Relaxed structures: ScInO3

Biaxial strain was applied to ScInO3 in the (0001) plane. Positive strain is tensile. The atoms and the rest of the lattice relaxed, so that the only stress is the imposed one.

ScInO3 (R3c), -2.4% biaxial strain in the (0001) plane, relaxed in PBEsol (GPAW):
{"group": "R3c", "cell": {"a": 5.27, "c": 14.781}, "sites": [["In", "6a", 0, 0, 0.1432], ["O", "18b", 0.0424, 0.3587, 0.418], ["Sc", "6a", 0, 0, 0.3526]]}

ScInO3 (R3c), -1.2% biaxial strain in the (0001) plane, relaxed in PBEsol (GPAW):
{"group": "R3c", "cell": {"a": 5.335, "c": 14.593}, "sites": [["In", "6a", 0, 0, 0.3579], ["O", "18b", 0.0166, 0.3071, 0.2485], ["Sc", "6a", 0, 0, 0.1466]]}

ScInO3 (R3c), +1.2% biaxial strain in the (0001) plane, relaxed in PBEsol (GPAW):
{"group": "R3c", "cell": {"a": 5.465, "c": 14.235}, "sites": [["In", "6a", 0, 0, 0.14], ["O", "18b", 0.0433, 0.3611, 0.4184], ["Sc", "6a", 0, 0, 0.3549]]}

ScInO3 (R3c), +2.4% biaxial strain in the (0001) plane, relaxed in PBEsol (GPAW):
{"group": "R3c", "cell": {"a": 5.529, "c": 14.067}, "sites": [["In", "6a", 0, 0, 0.1391], ["O", "18b", 0.0435, 0.3618, 0.4185], ["Sc", "6a", 0, 0, 0.3555]]}

ScInO3 (R3c), +2.4% biaxial strain in the (0001) plane, other dimensions held, relaxed in PBEsol (GPAW):
{"group": "R3c", "cell": {"a": 5.529, "c": 14.41}, "sites": [["In", "6a", 0, 0, 0.1407], ["O", "18b", 0.0429, 0.3611, 0.4183], ["Sc", "6a", 0, 0, 0.3545]]}
